Computed properties of Pd3Co7 (C2/m)

This crystal was derived from Pd3Ni7 (C2/m) by replacing Ni by Co.

We optimised the atoms and lattice with plane-wave PBEsol, keeping the symmetry. We then ran the hybrid HSE06 on the result. For comparison we relaxed it with the machine-learned potential PET-OMat-S and r2SCAN.

Computing times, on virtual CPUs of a shared AMD EPYC server
Method | k-points | One run
PBEsol | 9×9×6 | 2 min on 2 CPUs
r2SCAN | 9×9×6 | 2 min on 2 CPUs
HSE06 | 9×9×6 | 3 min on 16 CPUs
HSE03 | 9×9×6 | 2.8 min on 16 CPUs
PET-OMat-S | n/a | under 1 s on 1 CPU
One run is the wall time to compute the 10-atom cell from scratch, at fixed geometry with those k-points, plus any analysis of its bands, orbitals and charges, which differs between methods.

HSE06 tends to make a metal's bands too wide and its moments too large, so a GGA is often nearer to measurement. The density of states is a broadened average over interpolated bands, and can be 20% or more from the value at the Fermi level itself. Bulk Pd3Co7 was computed with parallel spins. At its relaxed geometry under PBEsol, the lower of two antiparallel starts ends about 80 meV per magnetic atom higher, and no other order was tried.

Formation energy (eV/atom): PBEsol gives 0.079, PET-OMat-S gives 0.062, r2SCAN gives 0.029
Spin moment per atom (μB): PBEsol gives 1.33, HSE06 gives 1.51, r2SCAN gives 1.45
Volume per atom (Å³): PBEsol gives 11.83, PET-OMat-S gives 12.35, r2SCAN gives 12.26
Bulk modulus (GPa): PET-OMat-S gives 167
Density of states at E_F (states/eV per atom): PBEsol gives 1.03, HSE06 gives 0.27, r2SCAN gives 0.75

It has no band gap in PBEsol, and the states at the Fermi level are mainly Co d. It has none in HSE06 or HSE03 either.

At 0 K, PET-OMat-S finds no imaginary vibration in a supercell of 80 atoms. In PBEsol it is unstable against its elements.

The crystal is monoclinic, C2/m (No. 12), with a = 13.016 Å, b = 3.619 Å, c = 5.126 Å, β = 101.4°. Its sites are Co 2a (0, 0, 0), 4i (0.2000, 0, 0.594), 4i (0.6010, 0, 0.305), 4i (0.4050, 0, 0.196); Pd 2c (0, 0, 1/2), 4i (0.1969, 0, 0.105).